Relaxed structures: Hf3VAlSi3

A uniaxial stress strained Hf3VAlSi3 along [010]. Positive strain is tensile. Indices refer to the conventional cell of the ordered crystal (Pm). The atoms and the rest of the lattice relaxed, so that the only stress is the imposed one.

Hf3VAlSi3 (Pm), +1.2% uniaxial strain along [010], relaxed in PBEsol (VASP):
{"group": "Pm", "cell": {"a": 5.192, "b": 3.765, "c": 6.679, "beta": 91.51}, "sites": [["Al", "1a", 0.3511, 0, 0.9386], ["Hf", "1a", 0.6306, 0, 0.3321], ["Hf", "1a", 0.8595, 0, 0.8223], ["Hf", "1b", 0.1235, 0.5, 0.1835], ["Si", "1a", 0.1546, 0, 0.4741], ["Si", "1b", 0.6284, 0.5, 0.0376], ["Si", "1b", 0.8673, 0.5, 0.5474], ["V", "1b", 0.385, 0.5, 0.6644]]}

Hf3VAlSi3 (Pm), +2.4% uniaxial strain along [010], relaxed in PBEsol (VASP):
{"group": "Pm", "cell": {"a": 5.184, "b": 3.81, "c": 6.639, "beta": 91.54}, "sites": [["Al", "1a", 0.3513, 0, 0.939], ["Hf", "1a", 0.632, 0, 0.3321], ["Hf", "1a", 0.8588, 0, 0.8224], ["Hf", "1b", 0.1245, 0.5, 0.1832], ["Si", "1a", 0.1546, 0, 0.4739], ["Si", "1b", 0.6279, 0.5, 0.0369], ["Si", "1b", 0.8674, 0.5, 0.5476], ["V", "1b", 0.3837, 0.5, 0.6649]]}

Hf3VAlSi3 (Pm), +3.6% uniaxial strain along [010], relaxed in PBEsol (VASP):
{"group": "Pm", "cell": {"a": 5.178, "b": 3.854, "c": 6.6, "beta": 91.55}, "sites": [["Al", "1a", 0.3513, 0, 0.9394], ["Hf", "1a", 0.6334, 0, 0.3321], ["Hf", "1a", 0.8582, 0, 0.8226], ["Hf", "1b", 0.1253, 0.5, 0.1828], ["Si", "1a", 0.1547, 0, 0.4737], ["Si", "1b", 0.6273, 0.5, 0.0363], ["Si", "1b", 0.8674, 0.5, 0.5478], ["V", "1b", 0.3823, 0.5, 0.6654]]}

Hf3VAlSi3 (Pm), +3.6% uniaxial strain along [010], other dimensions held, relaxed in PBEsol (VASP):
{"group": "Pm", "cell": {"a": 5.2, "b": 3.854, "c": 6.72, "beta": 91.48}, "sites": [["Al", "1a", 0.3509, 0, 0.9406], ["Hf", "1a", 0.6333, 0, 0.3312], ["Hf", "1a", 0.8582, 0, 0.8205], ["Hf", "1b", 0.1248, 0.5, 0.1846], ["Si", "1a", 0.1551, 0, 0.4737], ["Si", "1b", 0.6286, 0.5, 0.0364], ["Si", "1b", 0.8664, 0.5, 0.5473], ["V", "1b", 0.3827, 0.5, 0.6657]]}
